Relaxed structures: In5Ga2P7

In In5Ga2P7, one In atom in 10 (site 3 of 5) was replaced by Sn or Pb. All runs used one cell of 28 atoms, in which the atoms and the lattice relaxed.

In5Ga2P7 (P1), relaxed in r2SCAN (VASP):
28
Lattice="-6.7554 2.0388 0.0074 -0.0009 8.1523 -0.0005 1.2422 -4.0755 -12.2316" pbc="T T T"
In 1.221 0 -12.23
In 1.221 4.076 -12.23
P -1.266 0 -11.787
P -1.266 4.076 -11.787
In -1.863 -2.038 -10.398
In -1.863 2.038 -10.399
P -4.36 2.038 -9.972
P -4.36 6.114 -9.972
In -4.945 0 -8.586
In -4.946 4.077 -8.586
P -0.706 -2.038 -8.117
P -0.707 2.039 -8.118
Ga -1.234 0.001 -6.933
Ga -1.234 4.077 -6.933
P -3.575 0.002 -6.417
P -3.576 4.079 -6.417
Ga -4.229 2.042 -5.281
Ga -4.23 6.118 -5.282
P 0.148 0.001 -4.992
P 0.148 4.077 -4.992
In -0.558 2.039 -3.639
In -0.559 6.115 -3.64
P -3.078 2.038 -3.214
P -3.078 6.115 -3.214
In -3.676 4.077 -1.819
In -3.677 8.153 -1.819
P -6.166 4.076 -1.364
P -6.166 8.152 -1.364

In5Ga2P7 (P1), relaxed in PBEsol (VASP):
28
Lattice="-6.7296 2.0319 0.0059 -0.0011 8.1239 -0.0006 1.235 -4.0612 -12.1774" pbc="T T T"
In 1.214 0.001 -12.176
In 1.213 4.063 -12.176
P -1.265 0.001 -11.735
P -1.265 4.063 -11.735
In -1.858 -2.03 -10.352
In -1.858 2.032 -10.353
P -4.346 2.032 -9.928
P -4.347 6.094 -9.928
In -4.928 0.001 -8.547
In -4.929 4.063 -8.548
P -0.705 -2.031 -8.082
P -0.705 2.031 -8.082
Ga -1.23 0.001 -6.905
Ga -1.231 4.063 -6.906
P -3.563 0.001 -6.388
P -3.563 4.063 -6.389
Ga -4.214 2.033 -5.26
Ga -4.214 6.095 -5.261
P 0.147 0.001 -4.97
P 0.146 4.062 -4.97
In -0.557 2.032 -3.625
In -0.558 6.094 -3.625
P -3.065 2.031 -3.199
P -3.066 6.093 -3.199
In -3.662 4.063 -1.811
In -3.663 8.125 -1.812
P -6.143 4.063 -1.36
P -6.144 8.125 -1.36

Sn substituting for In (site 3 of 5) in In5Ga2P7 (P1), 1 in 10, relaxed in r2SCAN (VASP):
28
Lattice="-6.7728 2.0476 -0.0012 -0.0003 8.1893 -0.0158 1.2364 -4.0711 -12.2732" pbc="T T T"
In 1.227 -4.057 -12.263
In 1.223 0.01 -12.257
P -1.272 0.019 -11.829
P -1.277 4.102 -11.826
In -1.886 -2.016 -10.426
In -1.882 2.049 -10.422
P -4.382 2.065 -10.007
P -4.388 6.162 -10.023
In -4.972 0.018 -8.615
In -4.97 4.118 -8.627
P -0.722 -2.041 -8.148
P -0.716 2.053 -8.149
Ga -1.242 0.005 -6.97
Ga -1.246 4.102 -6.98
P -3.592 4.11 -6.455
P -3.588 0.012 -6.444
Ga -4.249 2.063 -5.333
Ga -4.247 6.158 -5.338
P 0.142 0.012 -5.016
P 0.148 4.106 -5.031
In -0.542 2.066 -3.674
In -0.543 6.152 -3.687
P -3.079 2.096 -3.254
P -3.078 6.117 -3.248
Sn -3.675 8.205 -1.86
In -3.696 4.104 -1.808
P -6.193 4.098 -1.387
P -6.189 8.183 -1.385

Sn substituting for In (site 3 of 5) in In5Ga2P7 (P1), 1 in 10, relaxed in PBEsol (VASP):
28
Lattice="-6.7502 2.0405 -0.0015 0.0004 8.1635 -0.0146 1.2309 -4.0597 -12.2042" pbc="T T T"
In 1.229 -4.046 -12.197
In 1.224 0.007 -12.185
P -1.262 0.018 -11.762
P -1.269 4.088 -11.768
In -1.881 -2.012 -10.373
In -1.877 2.042 -10.368
P -4.373 6.137 -9.962
P -4.366 2.058 -9.943
In -4.959 0.015 -8.566
In -4.956 4.103 -8.567
P -0.721 -2.034 -8.105
P -0.716 2.053 -8.105
Ga -1.242 0.01 -6.94
Ga -1.245 4.096 -6.941
P -3.577 0.011 -6.408
P -3.579 4.097 -6.404
Ga -4.238 2.051 -5.306
Ga -4.239 6.143 -5.307
P 0.14 0.012 -4.994
P 0.142 4.091 -4.999
In -0.541 2.054 -3.654
In -0.542 6.137 -3.672
P -3.069 2.076 -3.229
P -3.066 6.1 -3.225
In -3.682 4.087 -1.794
Sn -3.666 8.174 -1.848
P -6.169 4.085 -1.38
P -6.168 8.154 -1.379

Pb substituting for In (site 3 of 5) in In5Ga2P7 (P1), 1 in 10, relaxed in r2SCAN (VASP):
28
Lattice="-6.7791 2.0479 0.0055 -0.0007 8.1891 -0.0029 1.244 -4.0903 -12.3496" pbc="T T T"
In 1.225 -4.073 -12.318
In 1.199 -0.012 -12.34
P -1.293 -0.005 -11.889
P -1.233 4.103 -11.743
In -1.876 2.023 -10.453
In -1.869 -2.017 -10.431
P -4.389 2.039 -10.085
P -4.375 6.159 -10.062
In -4.964 0.01 -8.661
In -4.972 4.094 -8.712
P -0.699 -2.032 -8.158
P -0.703 2.03 -8.179
Ga -1.23 0.005 -6.97
Ga -1.236 4.088 -7.011
P -3.583 0.008 -6.482
P -3.594 4.088 -6.549
Ga -4.248 2.072 -5.376
Ga -4.243 6.12 -5.399
P 0.168 4.093 -5.07
P 0.153 0.005 -5.022
In -0.532 2.07 -3.69
In -0.55 6.125 -3.704
P -3.06 2.167 -3.332
P -3.078 6.032 -3.342
In -3.707 4.1 -1.816
Pb -3.657 8.195 -1.842
P -6.207 4.095 -1.382
P -6.3 8.191 -1.365

Pb substituting for In (site 3 of 5) in In5Ga2P7 (P1), 1 in 10, relaxed in PBEsol (VASP):
28
Lattice="-6.7569 2.04 0.0027 -0.0007 8.1579 -0.0079 1.2372 -4.0673 -12.2822" pbc="T T T"
In 1.218 -4.05 -12.253
In 1.195 -0.007 -12.272
P -1.288 -0.002 -11.824
P -1.237 4.088 -11.702
In -1.869 -2.008 -10.38
In -1.872 2.02 -10.402
P -4.375 2.037 -10.03
P -4.365 6.14 -10.014
In -4.959 4.085 -8.665
In -4.95 0.015 -8.615
P -0.7 -2.021 -8.119
P -0.703 2.03 -8.139
Ga -1.235 4.08 -6.979
Ga -1.229 0.011 -6.939
P -3.583 4.08 -6.511
P -3.572 0.013 -6.448
Ga -4.231 6.107 -5.373
Ga -4.236 2.068 -5.349
P 0.151 0.008 -4.998
P 0.166 4.082 -5.047
In -0.529 2.066 -3.675
In -0.55 6.107 -3.689
P -3.047 2.158 -3.311
P -3.065 6.014 -3.319
In -3.694 4.086 -1.803
Pb -3.652 8.168 -1.843
P -6.185 4.078 -1.38
P -6.277 8.157 -1.364
